Relaxed structures: LuTaO4

In LuTaO4, one Ta atom in 4 was replaced by Ti, Nb or Hf. All runs used one cell of 24 atoms, in which the atoms and the lattice relaxed.

Ti substituting for Ta in LuTaO4 (P2/c), 1 in 4, relaxed in PBE (VASP):
24
Lattice="-4.5799 0 -5.3019 5.4424 0 -5.1508 5.0111 -5.6917 0.0756" pbc="T T T"
Ta 3.26 -3.859 -9.108
Lu 0.781 -1.122 -9.133
O 4.5 -5.07 -8.324
O 4.261 -2.317 -8.001
O 2.04 -3.373 -7.601
O 1.803 -0.63 -7.26
Lu 5.55 -4.549 -6.457
Ta 3.036 -1.848 -6.443
O -0.725 -0.63 -5.806
O 4.285 -0.616 -5.695
O -0.961 -3.373 -5.465
O 4.017 -3.394 -5.408
O 1.806 -2.306 -4.974
O 6.84 -2.317 -4.914
O 1.606 -5.045 -4.658
O 6.601 -5.07 -4.591
Ti 2.829 -3.891 -3.882
Lu 0.297 -1.122 -3.932
O 4.052 -5.045 -3.106
O 3.852 -2.306 -2.79
O 1.641 -3.394 -2.356
O 1.373 -0.616 -2.069
Ta 2.622 -1.848 -1.321
Lu 5.119 -4.56 -1.231

Nb substituting for Ta in LuTaO4 (P2/c), 1 in 4, relaxed in PBE (VASP):
24
Lattice="-4.6004 0 -5.3219 5.4189 0 -5.1293 5.0097 -5.739 0.0963" pbc="T T T"
Ta 3.221 -3.901 -9.097
Lu 0.707 -1.14 -9.144
O 4.462 -5.104 -8.302
O 4.221 -2.325 -8.004
O 2.017 -3.415 -7.575
O 1.78 -0.63 -7.287
Ta 3.011 -1.835 -6.479
Lu 5.521 -4.609 -6.436
O -0.756 -0.63 -5.777
O 4.255 -0.631 -5.689
O -0.994 -3.415 -5.489
O 4.014 -3.411 -5.382
O 1.803 -2.322 -4.974
O 6.822 -2.325 -4.867
O 1.577 -5.1 -4.667
O 6.58 -5.104 -4.569
Nb 2.812 -3.927 -3.871
Lu 0.316 -1.14 -3.92
O 4.046 -5.1 -3.075
O 3.82 -2.322 -2.768
O 1.61 -3.411 -2.36
O 1.369 -0.631 -2.053
Ta 2.613 -1.835 -1.263
Lu 5.112 -4.605 -1.21

Hf substituting for Ta in LuTaO4 (P2/c), 1 in 4, spin-polarized, relaxed in PBE (VASP):
24
Lattice="-4.6369 0 -5.3804 5.4285 0 -5.1568 5.0327 -5.7669 0.1118" pbc="T T T"
Ta 3.209 -3.905 -9.164
Lu 0.684 -1.107 -9.236
O 4.454 -5.106 -8.362
O 4.194 -2.307 -8.114
O 2.024 -3.458 -7.616
O 1.761 -0.66 -7.353
Lu 5.527 -4.669 -6.474
Ta 3.005 -1.868 -6.534
O -0.771 -0.66 -5.818
O 4.233 -0.648 -5.738
O -1.034 -3.458 -5.556
O 4.049 -3.406 -5.506
O 1.793 -2.316 -5.023
O 6.861 -2.307 -4.834
O 1.492 -5.164 -4.722
O 6.601 -5.106 -4.586
Hf 2.813 -3.895 -3.896
Lu 0.306 -1.107 -3.935
O 4.135 -5.164 -3.07
O 3.834 -2.316 -2.768
O 1.577 -3.406 -2.285
O 1.394 -0.648 -2.053
Ta 2.621 -1.868 -1.257
Lu 5.132 -4.652 -1.205
